Relaxed structures: YbPd

One point defect at a time was put into YbPd: Pd vacancy; Yb vacancy; Pd-on-Yb antisite. The perfect cell has 32 atoms. Its lattice was held, and the atoms relaxed.

YbPd (Pm-3m), relaxed in r2SCAN:
{"group": "Pm-3m", "cell": {"a": 3.464}, "sites": [["Pd", "1b", 0.5, 0.5, 0.5], ["Yb", "1a", 0, 0, 0]]}

YbPd (Pm-3m), relaxed in PBEsol:
{"group": "Pm-3m", "cell": {"a": 3.428}, "sites": [["Pd", "1b", 0.5, 0.5, 0.5], ["Yb", "1a", 0, 0, 0]]}

A neutral Pd vacancy in YbPd (Pm-3m), 32-atom cell, relaxed in r2SCAN:
{"group": "Fm-3m", "cell": {"a": 13.855}, "sites": [["Pd", "4b", 0, 0, 0.5], ["Pd", "8c", 0.25, 0.25, 0.25], ["Pd", "24d", 0, 0.25, 0.25], ["Pd", "24e", 0, 0, 0.2508], ["Yb", "32f", 0.1252, 0.1252, 0.3748], ["Yb", "32f", 0.1254, 0.1254, 0.1254]]}

A neutral Pd vacancy in YbPd (Pm-3m), 32-atom cell, relaxed in PBEsol:
{"group": "Fm-3m", "cell": {"a": 13.71}, "sites": [["Pd", "4b", 0, 0, 0.5], ["Pd", "8c", 0.25, 0.25, 0.25], ["Pd", "24d", 0, 0.25, 0.25], ["Pd", "24e", 0, 0, 0.2516], ["Yb", "32f", 0.1251, 0.1251, 0.1251], ["Yb", "32f", 0.1253, 0.1253, 0.3747]]}

A neutral Yb vacancy in YbPd (Pm-3m), 32-atom cell, relaxed in r2SCAN:
{"group": "Fm-3m", "cell": {"a": 13.855}, "sites": [["Pd", "32f", 0.1231, 0.1231, 0.3769], ["Pd", "32f", 0.1309, 0.1309, 0.1309], ["Yb", "4b", 0, 0, 0.5], ["Yb", "8c", 0.25, 0.25, 0.25], ["Yb", "24d", 0, 0.25, 0.25], ["Yb", "24e", 0, 0, 0.2332]]}

A neutral Yb vacancy in YbPd (Pm-3m), 32-atom cell, relaxed in PBEsol:
{"group": "Fm-3m", "cell": {"a": 13.71}, "sites": [["Pd", "32f", 0.1233, 0.1233, 0.3767], ["Pd", "32f", 0.1305, 0.1305, 0.1305], ["Yb", "4b", 0, 0, 0.5], ["Yb", "8c", 0.25, 0.25, 0.25], ["Yb", "24d", 0, 0.25, 0.25], ["Yb", "24e", 0, 0, 0.2343]]}

A neutral Pd-on-Yb antisite in YbPd (Pm-3m), 32-atom cell, relaxed in r2SCAN:
{"group": "Fm-3m", "cell": {"a": 13.855}, "sites": [["Pd", "4a", 0, 0, 0], ["Pd", "32f", 0.1239, 0.1239, 0.3761], ["Pd", "32f", 0.1241, 0.1241, 0.1241], ["Yb", "4b", 0, 0, 0.5], ["Yb", "8c", 0.25, 0.25, 0.25], ["Yb", "24d", 0, 0.25, 0.25], ["Yb", "24e", 0, 0, 0.2384]]}

A neutral Pd-on-Yb antisite in YbPd (Pm-3m), 32-atom cell, relaxed in PBEsol:
{"group": "Fm-3m", "cell": {"a": 13.71}, "sites": [["Pd", "4a", 0, 0, 0], ["Pd", "32f", 0.1233, 0.1233, 0.1233], ["Pd", "32f", 0.1241, 0.1241, 0.3759], ["Yb", "4b", 0, 0, 0.5], ["Yb", "8c", 0.25, 0.25, 0.25], ["Yb", "24d", 0, 0.25, 0.25], ["Yb", "24e", 0, 0, 0.2401]]}
